Relaxed structures: Ca2MgAl3

In Ca2MgAl3, every Al atom was replaced by Si, Zn or Ga. Each began in the structure of Ca2MgAl3, and the atoms and the lattice relaxed within its symmetry.

Ca2MgAl3 (R-3m), relaxed in vdW-DF3-opt1 (Quantum ESPRESSO):
{"group": "R-3m", "cell": {"a": 5.75, "c": 13.948}, "sites": [["Al", "9d", 0, 0.5, 0.5], ["Ca", "6c", 0, 0, 0.3777], ["Mg", "3a", 0, 0, 0]]}

Ca2MgAl3 (R-3m), relaxed in BLYP (VASP):
{"group": "R-3m", "cell": {"a": 5.881, "c": 14.199}, "sites": [["Al", "9d", 0, 0.5, 0.5], ["Ca", "6c", 0, 0, 0.3771], ["Mg", "3a", 0, 0, 0]]}

Ca2MgAl3 (R-3m), relaxed in r2SCAN+D3(BJ)-ATM (our DFT code):
{"group": "R-3m", "cell": {"a": 5.763, "c": 13.958}, "sites": [["Al", "9d", 0, 0.5, 0.5], ["Ca", "6c", 0, 0, 0.3777], ["Mg", "3a", 0, 0, 0]]}

Ca2MgAl3 (R-3m), relaxed in AM05 (SIESTA):
{"group": "R-3m", "cell": {"a": 5.744, "c": 14.068}, "sites": [["Al", "9d", 0, 0.5, 0.5], ["Ca", "6c", 0, 0, 0.3778], ["Mg", "3a", 0, 0, 0]]}

Ca2MgSi3 (R-3m), unstable to distortion according to a learned potential, relaxed in PBEsol (our DFT code):
{"group": "R-3m", "cell": {"a": 5.541, "c": 13.103}, "sites": [["Ca", "6c", 0, 0, 0.3736], ["Mg", "3a", 0, 0, 0], ["Si", "9d", 0, 0.5, 0.5]]}

Ca2MgSi3 (R-3m), unstable to distortion according to a learned potential, relaxed in vdW-DF3-opt1 (Quantum ESPRESSO):
{"group": "R-3m", "cell": {"a": 5.597, "c": 12.988}, "sites": [["Ca", "6c", 0, 0, 0.3735], ["Mg", "3a", 0, 0, 0], ["Si", "9d", 0, 0.5, 0.5]]}

Ca2MgSi3 (R-3m), unstable to distortion according to a learned potential, relaxed in BLYP (VASP):
{"group": "R-3m", "cell": {"a": 5.811, "c": 13.115}, "sites": [["Ca", "6c", 0, 0, 0.3714], ["Mg", "3a", 0, 0, 0], ["Si", "9d", 0, 0.5, 0.5]]}

Ca2MgSi3 (R-3m), unstable to distortion according to a learned potential, relaxed in r2SCAN+D3(BJ)-ATM (our DFT code):
{"group": "R-3m", "cell": {"a": 5.593, "c": 12.971}, "sites": [["Ca", "6c", 0, 0, 0.3735], ["Mg", "3a", 0, 0, 0], ["Si", "9d", 0, 0.5, 0.5]]}

Ca2MgSi3 (R-3m), unstable to distortion according to a learned potential, relaxed in HSE06 (our DFT code):
{"group": "R-3m", "cell": {"a": 5.679, "c": 12.945}, "sites": [["Ca", "6c", 0, 0, 0.3734], ["Mg", "3a", 0, 0, 0], ["Si", "9d", 0, 0.5, 0.5]]}

Ca2MgSi3 (R-3m), unstable to distortion according to a learned potential, relaxed in AM05 (SIESTA):
{"group": "R-3m", "cell": {"a": 5.527, "c": 13.212}, "sites": [["Ca", "6c", 0, 0, 0.3738], ["Mg", "3a", 0, 0, 0], ["Si", "9d", 0, 0.5, 0.5]]}

Ca2MgZn3 (R-3m), relaxed in vdW-DF3-opt1 (Quantum ESPRESSO):
{"group": "R-3m", "cell": {"a": 5.62, "c": 13.6}, "sites": [["Ca", "6c", 0, 0, 0.3771], ["Mg", "3a", 0, 0, 0], ["Zn", "9d", 0, 0.5, 0.5]]}

Ca2MgZn3 (R-3m), relaxed in BLYP (VASP):
{"group": "R-3m", "cell": {"a": 5.878, "c": 13.894}, "sites": [["Ca", "6c", 0, 0, 0.3753], ["Mg", "3a", 0, 0, 0], ["Zn", "9d", 0, 0.5, 0.5]]}

Ca2MgZn3 (R-3m), relaxed in r2SCAN+D3(BJ)-ATM (our DFT code):
{"group": "R-3m", "cell": {"a": 5.644, "c": 13.726}, "sites": [["Ca", "6c", 0, 0, 0.3771], ["Mg", "3a", 0, 0, 0], ["Zn", "9d", 0, 0.5, 0.5]]}

Ca2MgZn3 (R-3m), relaxed in AM05 (SIESTA):
{"group": "R-3m", "cell": {"a": 5.555, "c": 13.668}, "sites": [["Ca", "6c", 0, 0, 0.3776], ["Mg", "3a", 0, 0, 0], ["Zn", "9d", 0, 0.5, 0.5]]}

Ca2MgGa3 (R-3m), relaxed in PBEsol (our DFT code):
{"group": "R-3m", "cell": {"a": 5.71, "c": 13.556}, "sites": [["Ca", "6c", 0, 0, 0.3768], ["Ga", "9d", 0, 0.5, 0.5], ["Mg", "3a", 0, 0, 0]]}

Ca2MgGa3 (R-3m), relaxed in vdW-DF3-opt1 (Quantum ESPRESSO):
{"group": "R-3m", "cell": {"a": 5.713, "c": 13.474}, "sites": [["Ca", "6c", 0, 0, 0.3764], ["Ga", "9d", 0, 0.5, 0.5], ["Mg", "3a", 0, 0, 0]]}

Ca2MgGa3 (R-3m), relaxed in BLYP (VASP):
{"group": "R-3m", "cell": {"a": 5.939, "c": 13.795}, "sites": [["Ca", "6c", 0, 0, 0.3741], ["Ga", "9d", 0, 0.5, 0.5], ["Mg", "3a", 0, 0, 0]]}

Ca2MgGa3 (R-3m), relaxed in r2SCAN+D3(BJ)-ATM (our DFT code):
{"group": "R-3m", "cell": {"a": 5.723, "c": 13.523}, "sites": [["Ca", "6c", 0, 0, 0.3765], ["Ga", "9d", 0, 0.5, 0.5], ["Mg", "3a", 0, 0, 0]]}

Ca2MgGa3 (R-3m), relaxed in HSE06 (our DFT code):
{"group": "R-3m", "cell": {"a": 5.839, "c": 13.614}, "sites": [["Ca", "6c", 0, 0, 0.3766], ["Ga", "9d", 0, 0.5, 0.5], ["Mg", "3a", 0, 0, 0]]}

Ca2MgGa3 (R-3m), relaxed in AM05 (SIESTA):
{"group": "R-3m", "cell": {"a": 5.728, "c": 13.64}, "sites": [["Ca", "6c", 0, 0, 0.3766], ["Ga", "9d", 0, 0.5, 0.5], ["Mg", "3a", 0, 0, 0]]}

Ca2MgGa3 (R-3m), held on the lattice of Ca2MgAl3, relaxed in r2SCAN (our DFT code):
{"group": "R-3m", "cell": {"a": 5.792, "c": 14.04}, "sites": [["Ca", "6c", 0, 0, 0.3767], ["Ga", "9d", 0, 0.5, 0.5], ["Mg", "3a", 0, 0, 0]]}

Ca2MgGa3 (R-3m), held on the lattice of Ca2MgAl3, relaxed in PBEsol (our DFT code):
{"group": "R-3m", "cell": {"a": 5.751, "c": 13.998}, "sites": [["Ca", "6c", 0, 0, 0.3772], ["Ga", "9d", 0, 0.5, 0.5], ["Mg", "3a", 0, 0, 0]]}

Ca2MgGa3 (R-3m), held on the lattice of Ca2MgAl3, relaxed in vdW-DF3-opt1 (Quantum ESPRESSO):
{"group": "R-3m", "cell": {"a": 5.75, "c": 13.948}, "sites": [["Ca", "6c", 0, 0, 0.3768], ["Ga", "9d", 0, 0.5, 0.5], ["Mg", "3a", 0, 0, 0]]}

Ca2MgGa3 (R-3m), held on the lattice of Ca2MgAl3, relaxed in BLYP (VASP):
{"group": "R-3m", "cell": {"a": 5.881, "c": 14.2}, "sites": [["Ca", "6c", 0, 0, 0.3755], ["Ga", "9d", 0, 0.5, 0.5], ["Mg", "3a", 0, 0, 0]]}

Ca2MgGa3 (R-3m), held on the lattice of Ca2MgAl3, relaxed in r2SCAN+D3(BJ)-ATM (our DFT code):
{"group": "R-3m", "cell": {"a": 5.763, "c": 13.958}, "sites": [["Ca", "6c", 0, 0, 0.3768], ["Ga", "9d", 0, 0.5, 0.5], ["Mg", "3a", 0, 0, 0]]}

Ca2MgGa3 (R-3m), held on the lattice of Ca2MgAl3, relaxed in HSE06 (our DFT code):
{"group": "R-3m", "cell": {"a": 5.818, "c": 14.066}, "sites": [["Ca", "6c", 0, 0, 0.3783], ["Ga", "9d", 0, 0.5, 0.5], ["Mg", "3a", 0, 0, 0]]}

Ca2MgGa3 (R-3m), held on the lattice of Ca2MgAl3, relaxed in AM05 (SIESTA):
{"group": "R-3m", "cell": {"a": 5.744, "c": 14.068}, "sites": [["Ca", "6c", 0, 0, 0.3775], ["Ga", "9d", 0, 0.5, 0.5], ["Mg", "3a", 0, 0, 0]]}
